Relaxed structures: TaNb3W2Mo6

Hydrostatic pressure was applied to TaNb3W2Mo6. The atoms and the lattice relaxed at each pressure.

TaNb3W2Mo6 (Immm), relaxed in PBEsol (VASP):
{"group": "Immm", "cell": {"a": 4.512, "b": 8.938, "c": 9.54}, "sites": [["Mo", "4h", 0, 0.2476, 0.5], ["Mo", "8l", 0, 0.2496, 0.1675], ["Nb", "2d", 0, 0.5, 0], ["Nb", "4j", 0, 0.5, 0.3309], ["Ta", "2a", 0, 0, 0], ["W", "4i", 0, 0, 0.3334]]}

TaNb3W2Mo6 (Immm), at 3 GPa, relaxed in r2SCAN (VASP):
{"group": "Immm", "cell": {"a": 4.53, "b": 8.962, "c": 9.574}, "sites": [["Mo", "4h", 0, 0.2474, 0.5], ["Mo", "8l", 0, 0.2495, 0.1676], ["Nb", "2d", 0, 0.5, 0], ["Nb", "4j", 0, 0.5, 0.3307], ["Ta", "2a", 0, 0, 0], ["W", "4i", 0, 0, 0.3333]]}

TaNb3W2Mo6 (Immm), at 3 GPa, relaxed in PBEsol (VASP):
{"group": "Immm", "cell": {"a": 4.495, "b": 8.905, "c": 9.503}, "sites": [["Mo", "4h", 0, 0.2477, 0.5], ["Mo", "8l", 0, 0.2497, 0.1675], ["Nb", "2d", 0, 0.5, 0], ["Nb", "4j", 0, 0.5, 0.331], ["Ta", "2a", 0, 0, 0], ["W", "4i", 0, 0, 0.3334]]}

TaNb3W2Mo6 (Immm), at 6 GPa, relaxed in r2SCAN (VASP):
{"group": "Immm", "cell": {"a": 4.512, "b": 8.931, "c": 9.538}, "sites": [["Mo", "4h", 0, 0.2476, 0.5], ["Mo", "8l", 0, 0.2495, 0.1675], ["Nb", "2d", 0, 0.5, 0], ["Nb", "4j", 0, 0.5, 0.3308], ["Ta", "2a", 0, 0, 0], ["W", "4i", 0, 0, 0.3333]]}

TaNb3W2Mo6 (Immm), at 6 GPa, relaxed in PBEsol (VASP):
{"group": "Immm", "cell": {"a": 4.478, "b": 8.874, "c": 9.468}, "sites": [["Mo", "4h", 0, 0.2478, 0.5], ["Mo", "8l", 0, 0.2497, 0.1675], ["Nb", "2d", 0, 0.5, 0], ["Nb", "4j", 0, 0.5, 0.3311], ["Ta", "2a", 0, 0, 0], ["W", "4i", 0, 0, 0.3334]]}

TaNb3W2Mo6 (Immm), at 9 GPa, relaxed in r2SCAN (VASP):
{"group": "Immm", "cell": {"a": 4.495, "b": 8.901, "c": 9.504}, "sites": [["Mo", "4h", 0, 0.2477, 0.5], ["Mo", "8l", 0, 0.2496, 0.1675], ["Nb", "2d", 0, 0.5, 0], ["Nb", "4j", 0, 0.5, 0.3309], ["Ta", "2a", 0, 0, 0], ["W", "4i", 0, 0, 0.3334]]}

TaNb3W2Mo6 (Immm), at 9 GPa, relaxed in PBEsol (VASP):
{"group": "Immm", "cell": {"a": 4.462, "b": 8.844, "c": 9.435}, "sites": [["Mo", "4h", 0, 0.248, 0.5], ["Mo", "8l", 0, 0.2498, 0.1674], ["Nb", "2d", 0, 0.5, 0], ["Nb", "4j", 0, 0.5, 0.3312], ["Ta", "2a", 0, 0, 0], ["W", "4i", 0, 0, 0.3334]]}

TaNb3W2Mo6 (Immm), at 12 GPa, relaxed in r2SCAN (VASP):
{"group": "Immm", "cell": {"a": 4.479, "b": 8.872, "c": 9.471}, "sites": [["Mo", "4h", 0, 0.2479, 0.5], ["Mo", "8l", 0, 0.2497, 0.1675], ["Nb", "2d", 0, 0.5, 0], ["Nb", "4j", 0, 0.5, 0.331], ["Ta", "2a", 0, 0, 0], ["W", "4i", 0, 0, 0.3334]]}

TaNb3W2Mo6 (Immm), at 12 GPa, relaxed in PBEsol (VASP):
{"group": "Immm", "cell": {"a": 4.447, "b": 8.816, "c": 9.404}, "sites": [["Mo", "4h", 0, 0.2481, 0.5], ["Mo", "8l", 0, 0.2499, 0.1674], ["Nb", "2d", 0, 0.5, 0], ["Nb", "4j", 0, 0.5, 0.3313], ["Ta", "2a", 0, 0, 0], ["W", "4i", 0, 0, 0.3334]]}
